Relaxed structures: Nb14MoIn

In Nb14MoIn, one Nb atom in 28 (site 2 of 5) was replaced by V or Ta. All runs used one cell of 32 atoms, in which the atoms and the lattice relaxed.

Nb14MoIn (P4/mmm), relaxed in r2SCAN:
{"group": "P4/mmm", "cell": {"a": 6.614, "c": 6.604}, "sites": [["In", "1d", 0.5, 0.5, 0.5], ["Mo", "1b", 0, 0, 0.5], ["Nb", "1a", 0, 0, 0], ["Nb", "1c", 0.5, 0.5, 0], ["Nb", "2e", 0, 0.5, 0.5], ["Nb", "2f", 0, 0.5, 0], ["Nb", "8r", 0.2416, 0.2416, 0.2478]]}

Nb14MoIn (P4/mmm), relaxed in PBEsol:
{"group": "P4/mmm", "cell": {"a": 6.553, "c": 6.544}, "sites": [["In", "1d", 0.5, 0.5, 0.5], ["Mo", "1b", 0, 0, 0.5], ["Nb", "1a", 0, 0, 0], ["Nb", "1c", 0.5, 0.5, 0], ["Nb", "2e", 0, 0.5, 0.5], ["Nb", "2f", 0, 0.5, 0], ["Nb", "8r", 0.2421, 0.2421, 0.2478]]}

Nb14MoIn (P4/mmm), relaxed in r2SCAN+rVV10:
{"group": "P4/mmm", "cell": {"a": 6.595, "c": 6.586}, "sites": [["In", "1d", 0.5, 0.5, 0.5], ["Mo", "1b", 0, 0, 0.5], ["Nb", "1a", 0, 0, 0], ["Nb", "1c", 0.5, 0.5, 0], ["Nb", "2e", 0, 0.5, 0.5], ["Nb", "2f", 0, 0.5, 0], ["Nb", "8r", 0.2418, 0.2418, 0.2479]]}

Nb14MoIn (P4/mmm), relaxed in HSE06:
{"group": "P4/mmm", "cell": {"a": 6.593, "c": 6.583}, "sites": [["In", "1d", 0.5, 0.5, 0.5], ["Mo", "1b", 0, 0, 0.5], ["Nb", "1a", 0, 0, 0], ["Nb", "1c", 0.5, 0.5, 0], ["Nb", "2e", 0, 0.5, 0.5], ["Nb", "2f", 0, 0.5, 0], ["Nb", "8r", 0.2403, 0.2403, 0.2473]]}

V substituting for Nb (site 2 of 5) in Nb14MoIn (P4/mmm), 1 in 28, relaxed in r2SCAN:
{"group": "I4/mmm", "cell": {"a": 9.311, "c": 13.228}, "sites": [["In", "4e", 0, 0, 0.2543], ["Mo", "4d", 0, 0.5, 0.25], ["Nb", "2b", 0, 0, 0.5], ["Nb", "4c", 0, 0.5, 0], ["Nb", "8f", 0.25, 0.25, 0.25], ["Nb", "8h", 0.247, 0.247, 0], ["Nb", "16n", 0, 0.2528, 0.1234], ["Nb", "16n", 0, 0.2609, 0.3763], ["V", "2a", 0, 0, 0]]}

V substituting for Nb (site 2 of 5) in Nb14MoIn (P4/mmm), 1 in 28, relaxed in PBEsol:
{"group": "I4/mmm", "cell": {"a": 9.225, "c": 13.11}, "sites": [["In", "4e", 0, 0, 0.2542], ["Mo", "4d", 0, 0.5, 0.25], ["Nb", "2b", 0, 0, 0.5], ["Nb", "4c", 0, 0.5, 0], ["Nb", "8f", 0.25, 0.25, 0.25], ["Nb", "8h", 0.2472, 0.2472, 0], ["Nb", "16n", 0, 0.2527, 0.1235], ["Nb", "16n", 0, 0.2604, 0.3765], ["V", "2a", 0, 0, 0]]}

V substituting for Nb (site 2 of 5) in Nb14MoIn (P4/mmm), 1 in 28, relaxed in r2SCAN+rVV10:
{"group": "I4/mmm", "cell": {"a": 9.283, "c": 13.193}, "sites": [["In", "4e", 0, 0, 0.2544], ["Mo", "4d", 0, 0.5, 0.25], ["Nb", "2b", 0, 0, 0.5], ["Nb", "4c", 0, 0.5, 0], ["Nb", "8f", 0.25, 0.25, 0.25], ["Nb", "8h", 0.247, 0.247, 0], ["Nb", "16n", 0, 0.2525, 0.1234], ["Nb", "16n", 0, 0.2608, 0.3762], ["V", "2a", 0, 0, 0]]}

V substituting for Nb (site 2 of 5) in Nb14MoIn (P4/mmm), 1 in 28, relaxed in HSE06:
{"group": "I4/mmm", "cell": {"a": 9.277, "c": 13.183}, "sites": [["In", "4e", 0, 0, 0.2543], ["Mo", "4d", 0, 0.5, 0.25], ["Nb", "2b", 0, 0, 0.5], ["Nb", "4c", 0, 0.5, 0], ["Nb", "8f", 0.25, 0.25, 0.25], ["Nb", "8h", 0.2473, 0.2473, 0], ["Nb", "16n", 0, 0.2534, 0.1227], ["Nb", "16n", 0, 0.2622, 0.376], ["V", "2a", 0, 0, 0]]}

Ta substituting for Nb (site 2 of 5) in Nb14MoIn (P4/mmm), 1 in 28, relaxed in r2SCAN:
{"group": "I4/mmm", "cell": {"a": 9.347, "c": 13.223}, "sites": [["In", "4e", 0, 0, 0.25], ["Mo", "4d", 0, 0.5, 0.25], ["Nb", "2b", 0, 0, 0.5], ["Nb", "4c", 0, 0.5, 0], ["Nb", "8f", 0.25, 0.25, 0.25], ["Nb", "8h", 0.2488, 0.2488, 0], ["Nb", "16n", 0, 0.2582, 0.3763], ["Nb", "16n", 0, 0.2585, 0.1244], ["Ta", "2a", 0, 0, 0]]}

Ta substituting for Nb (site 2 of 5) in Nb14MoIn (P4/mmm), 1 in 28, relaxed in PBEsol:
{"group": "I4/mmm", "cell": {"a": 9.262, "c": 13.105}, "sites": [["In", "4e", 0, 0, 0.25], ["Mo", "4d", 0, 0.5, 0.25], ["Nb", "2b", 0, 0, 0.5], ["Nb", "4c", 0, 0.5, 0], ["Nb", "8f", 0.25, 0.25, 0.25], ["Nb", "8h", 0.2491, 0.2491, 0], ["Nb", "16n", 0, 0.2577, 0.3763], ["Nb", "16n", 0, 0.2581, 0.1244], ["Ta", "2a", 0, 0, 0]]}

Ta substituting for Nb (site 2 of 5) in Nb14MoIn (P4/mmm), 1 in 28, relaxed in r2SCAN+rVV10:
{"group": "I4/mmm", "cell": {"a": 9.32, "c": 13.188}, "sites": [["In", "4e", 0, 0, 0.25], ["Mo", "4d", 0, 0.5, 0.25], ["Nb", "2b", 0, 0, 0.5], ["Nb", "4c", 0, 0.5, 0], ["Nb", "8f", 0.25, 0.25, 0.25], ["Nb", "8h", 0.2489, 0.2489, 0], ["Nb", "16n", 0, 0.258, 0.3763], ["Nb", "16n", 0, 0.2583, 0.1245], ["Ta", "2a", 0, 0, 0]]}

Ta substituting for Nb (site 2 of 5) in Nb14MoIn (P4/mmm), 1 in 28, relaxed in HSE06:
{"group": "I4/mmm", "cell": {"a": 9.319, "c": 13.177}, "sites": [["In", "4e", 0, 0, 0.2498], ["Mo", "4d", 0, 0.5, 0.25], ["Nb", "2b", 0, 0, 0.5], ["Nb", "4c", 0, 0.5, 0], ["Nb", "8f", 0.25, 0.25, 0.25], ["Nb", "8h", 0.2487, 0.2487, 0], ["Nb", "16n", 0, 0.2593, 0.3767], ["Nb", "16n", 0, 0.2601, 0.1244], ["Ta", "2a", 0, 0, 0]]}
